K3AgCrSeO8 (P3m1)

This crystal was modelled from K3NaCr2O8 (P-3m1) by replacing Na by Ag, then replacing 50% of the Cr by Se in an ordered pattern.

PBE: plane-wave DFT (VASP), gave the structure
HSEsol: hybrid DFT (VASP), at the PBE geometry
PET-OMat-S: machine-learned potential, relaxed for itself

Computing times, on virtual CPUs of a shared server
Method | k-points | One run
PBE (VASP) | 5×5×3 | not given
r2SCAN (GPAW) | 5×5×3 | 10 min on 4 CPUs
HSEsol (VASP) | 3×3×2 | not given
PET-OMat-S | n/a | under 1 s on 1 CPU
One run is the wall time to compute the 14-atom cell from scratch, at fixed geometry with those k-points, plus any analysis of its bands, orbitals and charges, which differs between methods.

The properties listed below are for a state with no moment on Cr.

Trigonal, P3m1 (No. 156), with a = 5.981 Å, c = 7.701 Å
O 3d (0.3613, 0.1806, 0.797), 3d (0.1820, 0.3640, 0.201), 1b (1/3, 2/3, 0.489), 1c (2/3, 1/3, 0.504)
Ag 1a (0, 0, 0.012)
K 1a (0, 0, 0.499), 1c (2/3, 1/3, 0.168), 1b (1/3, 2/3, 0.833)
Se 1c (2/3, 1/3, 0.720)
Cr 1b (1/3, 2/3, 0.277)

Cr has 4 O at 1.64 to 1.67 Å; Ag has 6 O at 2.38 to 2.50 Å; Se has 4 O at 1.66 to 1.69 Å.

Property | Method and value
Band gap (eV) | PBE gives 2.44, HSEsol gives 3.78
Formation energy (eV/atom) | PBE gives −1.486
Volume per atom (Å³) | PBE gives 17.04, PET-OMat-S gives 17.04
Mean electronic permittivity | PBE gives 3.27

In PBE the gap is direct; the valence edge is mainly Ag d and O p; the conduction edge is mainly Cr d and O p.

At 0 K, PBE finds it unstable, with imaginary vibration at the zone centre (down to 31i cm⁻¹).